Relaxed structures: V3GaC

In V3GaC, one C atom in 6 was replaced by B or Si. All runs used one cell of 30 atoms, in which the atoms and the lattice relaxed.

V3GaC (Cmcm), relaxed in r2SCAN+SOC:
{"group": "Cmcm", "cell": {"a": 2.97, "b": 10.172, "c": 7.937}, "sites": [["C", "4a", 0, 0, 0], ["Ga", "4c", 0, 0.2545, 0.75], ["V", "4c", 0, 0.0397, 0.25], ["V", "8f", 0, 0.3718, 0.041]]}

V3GaC (Cmcm), relaxed in HSE06:
{"group": "Cmcm", "cell": {"a": 2.954, "b": 10.142, "c": 7.871}, "sites": [["C", "4a", 0, 0, 0], ["Ga", "4c", 0, 0.2549, 0.75], ["V", "4c", 0, 0.0397, 0.25], ["V", "8f", 0, 0.3727, 0.0408]]}

B substituting for C in V3GaC (Cmcm), 1 in 6, relaxed in r2SCAN:
{"group": "C2/m", "cell": {"a": 10.134, "b": 8.959, "c": 7.965, "beta": 90.16}, "sites": [["B", "2a", 0, 0, 0], ["C", "2c", 0, 0, 0.5], ["C", "4g", 0, 0.3336, 0], ["C", "4h", 0, 0.3336, 0.5], ["Ga", "4i", 0.2477, 0.5, 0.7511], ["Ga", "8j", 0.2454, 0.1653, 0.748], ["V", "4i", 0.0398, 0, 0.7458], ["V", "4i", 0.128, 0.5, 0.4599], ["V", "4i", 0.1284, 0.5, 0.0417], ["V", "8j", 0.041, 0.3334, 0.7504], ["V", "8j", 0.1281, 0.1675, 0.4579], ["V", "8j", 0.132, 0.1712, 0.0412]]}

B substituting for C in V3GaC (Cmcm), 1 in 6, relaxed in PBEsol:
{"group": "C2/m", "cell": {"a": 10.076, "b": 8.907, "c": 7.936, "beta": 90.17}, "sites": [["B", "2a", 0, 0, 0], ["C", "2c", 0, 0, 0.5], ["C", "4g", 0, 0.3335, 0], ["C", "4h", 0, 0.3336, 0.5], ["Ga", "4i", 0.2485, 0.5, 0.7509], ["Ga", "8j", 0.2462, 0.1653, 0.748], ["V", "4i", 0.0396, 0, 0.7458], ["V", "4i", 0.1277, 0.5, 0.4608], ["V", "4i", 0.1281, 0.5, 0.0404], ["V", "8j", 0.0404, 0.3335, 0.7504], ["V", "8j", 0.1277, 0.1675, 0.459], ["V", "8j", 0.1317, 0.1714, 0.0402]]}

B substituting for C in V3GaC (Cmcm), 1 in 6, relaxed in r2SCAN+SOC:
{"group": "C2/m", "cell": {"a": 10.126, "b": 8.959, "c": 7.969, "beta": 90.16}, "sites": [["B", "2a", 0, 0, 0], ["C", "2c", 0, 0, 0.5], ["C", "4g", 0, 0.3336, 0], ["C", "4h", 0, 0.3336, 0.5], ["Ga", "4i", 0.2478, 0.5, 0.7511], ["Ga", "8j", 0.2455, 0.1653, 0.7479], ["V", "4i", 0.0398, 0, 0.7458], ["V", "4i", 0.1281, 0.5, 0.4599], ["V", "4i", 0.1285, 0.5, 0.0419], ["V", "8j", 0.041, 0.3333, 0.7505], ["V", "8j", 0.1282, 0.1675, 0.4577], ["V", "8j", 0.1321, 0.1712, 0.0413]]}

B substituting for C in V3GaC (Cmcm), 1 in 6, relaxed in HSE06:
{"group": "C2/m", "cell": {"a": 10.07, "b": 8.935, "c": 7.951, "beta": 92.43}, "sites": [["B", "2a", 0, 0, 0], ["C", "2c", 0, 0, 0.5], ["C", "4g", 0, 0.334, 0], ["C", "4h", 0, 0.3336, 0.5], ["Ga", "4i", 0.2474, 0.5, 0.7462], ["Ga", "8j", 0.2445, 0.1656, 0.7424], ["V", "4i", 0.0363, 0, 0.7471], ["V", "4i", 0.1193, 0.5, 0.4471], ["V", "4i", 0.1331, 0.5, 0.0362], ["V", "8j", 0.0378, 0.3334, 0.7549], ["V", "8j", 0.1198, 0.168, 0.4473], ["V", "8j", 0.136, 0.1717, 0.035]]}

Si substituting for C in V3GaC (Cmcm), 1 in 6, relaxed in r2SCAN:
{"group": "C2/m", "cell": {"a": 9.966, "b": 9.257, "c": 8.067, "beta": 90.37}, "sites": [["C", "2c", 0, 0, 0.5], ["C", "4g", 0, 0.3377, 0], ["C", "4h", 0, 0.3348, 0.5], ["Ga", "4i", 0.2483, 0, 0.2458], ["Ga", "8j", 0.2437, 0.1633, 0.7412], ["Si", "2a", 0, 0, 0], ["V", "4i", 0.043, 0, 0.7285], ["V", "4i", 0.1272, 0.5, 0.4572], ["V", "4i", 0.1284, 0.5, 0.05], ["V", "8j", 0.0422, 0.3351, 0.7506], ["V", "8j", 0.1266, 0.1699, 0.4508], ["V", "8j", 0.1429, 0.1865, 0.0415]]}

Si substituting for C in V3GaC (Cmcm), 1 in 6, relaxed in PBEsol:
{"group": "C2/m", "cell": {"a": 9.986, "b": 9.12, "c": 8.046, "beta": 90.29}, "sites": [["C", "2c", 0, 0, 0.5], ["C", "4g", 0, 0.3368, 0], ["C", "4h", 0, 0.3346, 0.5], ["Ga", "4i", 0.2469, 0, 0.2463], ["Ga", "8j", 0.246, 0.1628, 0.7415], ["Si", "2a", 0, 0, 0], ["V", "4i", 0.044, 0, 0.7291], ["V", "4i", 0.1275, 0.5, 0.4637], ["V", "4i", 0.1283, 0.5, 0.0432], ["V", "8j", 0.042, 0.335, 0.7503], ["V", "8j", 0.1268, 0.1695, 0.4559], ["V", "8j", 0.1426, 0.1866, 0.0396]]}

Si substituting for C in V3GaC (Cmcm), 1 in 6, relaxed in r2SCAN+SOC:
{"group": "C2/m", "cell": {"a": 9.957, "b": 9.265, "c": 8.067, "beta": 90.39}, "sites": [["C", "2c", 0, 0, 0.5], ["C", "4g", 0, 0.3376, 0], ["C", "4h", 0, 0.3347, 0.5], ["Ga", "4i", 0.2482, 0, 0.2457], ["Ga", "8j", 0.2438, 0.1635, 0.7411], ["Si", "2a", 0, 0, 0], ["V", "4i", 0.0433, 0, 0.7285], ["V", "4i", 0.127, 0.5, 0.4566], ["V", "4i", 0.1281, 0.5, 0.0511], ["V", "8j", 0.0424, 0.335, 0.7505], ["V", "8j", 0.1266, 0.1699, 0.451], ["V", "8j", 0.1428, 0.1867, 0.0411]]}

Si substituting for C in V3GaC (Cmcm), 1 in 6, relaxed in HSE06:
{"group": "C2/m", "cell": {"a": 9.821, "b": 9.288, "c": 8.038, "beta": 90.66}, "sites": [["C", "2c", 0, 0, 0.5], ["C", "4g", 0, 0.338, 0], ["C", "4h", 0, 0.3357, 0.5], ["Ga", "4i", 0.2488, 0, 0.2434], ["Ga", "8j", 0.2429, 0.1637, 0.7391], ["Si", "2a", 0, 0, 0], ["V", "4i", 0.0416, 0, 0.7271], ["V", "4i", 0.1254, 0.5, 0.0605], ["V", "4i", 0.1268, 0.5, 0.4558], ["V", "8j", 0.0421, 0.3341, 0.7505], ["V", "8j", 0.1242, 0.1696, 0.4458], ["V", "8j", 0.1446, 0.1875, 0.0382]]}
